Relaxed structures: UAl2

A uniaxial stress strained UAl2 along [001]. Positive strain is tensile. The atoms and the rest of the lattice relaxed, so that the only stress is the imposed one.

UAl2 (Fd-3m), spin-polarized, unstable to distortion according to a learned potential, relaxed in TM (VASP):
{"group": "Fd-3m", "origin": 2, "cell": {"a": 7.616}, "sites": [["Al", "16d", 0, 0, 0.5], ["U", "8a", 0.125, 0.125, 0.125]]}

UAl2 (Fd-3m), +1% uniaxial strain along [001], spin-polarized, relaxed in PBEsol (our DFT code):
{"group": "I4_1/amd", "origin": 2, "cell": {"a": 5.376, "c": 7.687}, "sites": [["Al", "8d", 0, 0, 0.5], ["U", "4a", 0, 0.25, 0.875]]}

UAl2 (Fd-3m), +1% uniaxial strain along [001], spin-polarized, relaxed in TM (VASP):
{"group": "I4_1/amd", "origin": 2, "cell": {"a": 5.378, "c": 7.692}, "sites": [["Al", "8d", 0, 0, 0.5], ["U", "4a", 0, 0.25, 0.875]]}

UAl2 (Fd-3m), +1% uniaxial strain along [001], spin-polarized, relaxed in r2SCAN (VASP) (doubtful):
{"group": "I4_1/amd", "origin": 2, "cell": {"a": 5.435, "c": 7.777}, "sites": [["Al", "8d", 0, 0, 0.5], ["U", "4a", 0, 0.25, 0.875]]}

UAl2 (Fd-3m), +2% uniaxial strain along [001], spin-polarized, relaxed in PBEsol (our DFT code):
{"group": "I4_1/amd", "origin": 2, "cell": {"a": 5.37, "c": 7.763}, "sites": [["Al", "8d", 0, 0, 0.5], ["U", "4a", 0, 0.25, 0.875]]}

UAl2 (Fd-3m), +2% uniaxial strain along [001], spin-polarized, relaxed in TM (VASP):
{"group": "I4_1/amd", "origin": 2, "cell": {"a": 5.372, "c": 7.768}, "sites": [["Al", "8d", 0, 0, 0.5], ["U", "4a", 0, 0.25, 0.875]]}

UAl2 (Fd-3m), +2% uniaxial strain along [001], spin-polarized, relaxed in r2SCAN (VASP) (doubtful):
{"group": "I4_1/amd", "origin": 2, "cell": {"a": 5.426, "c": 7.854}, "sites": [["Al", "8d", 0, 0, 0.5], ["U", "4a", 0, 0.25, 0.875]]}

UAl2 (Fd-3m), +3% uniaxial strain along [001], spin-polarized, relaxed in PBEsol (our DFT code):
{"group": "I4_1/amd", "origin": 2, "cell": {"a": 5.365, "c": 7.839}, "sites": [["Al", "8d", 0, 0, 0.5], ["U", "4a", 0, 0.25, 0.875]]}

UAl2 (Fd-3m), +3% uniaxial strain along [001], spin-polarized, relaxed in TM (VASP):
{"group": "I4_1/amd", "origin": 2, "cell": {"a": 5.365, "c": 7.844}, "sites": [["Al", "8d", 0, 0, 0.5], ["U", "4a", 0, 0.25, 0.875]]}

UAl2 (Fd-3m), +3% uniaxial strain along [001], spin-polarized, relaxed in r2SCAN (VASP):
{"group": "I4_1/amd", "origin": 2, "cell": {"a": 5.418, "c": 7.931}, "sites": [["Al", "8d", 0, 0, 0.5], ["U", "4a", 0, 0.25, 0.875]]}

UAl2 (Fd-3m), +3% uniaxial strain along [001], other dimensions held, spin-polarized, relaxed in PBEsol (our DFT code):
{"group": "I4_1/amd", "origin": 2, "cell": {"a": 5.382, "c": 7.839}, "sites": [["Al", "8d", 0, 0, 0.5], ["U", "4a", 0, 0.25, 0.875]]}

UAl2 (Fd-3m), +3% uniaxial strain along [001], other dimensions held, spin-polarized, relaxed in TM (VASP):
{"group": "I4_1/amd", "origin": 2, "cell": {"a": 5.385, "c": 7.844}, "sites": [["Al", "8d", 0, 0, 0.5], ["U", "4a", 0, 0.25, 0.875]]}

UAl2 (Fd-3m), +3% uniaxial strain along [001], other dimensions held, spin-polarized, relaxed in r2SCAN (VASP):
{"group": "I4_1/amd", "origin": 2, "cell": {"a": 5.445, "c": 7.931}, "sites": [["Al", "8d", 0, 0, 0.5], ["U", "4a", 0, 0.25, 0.875]]}
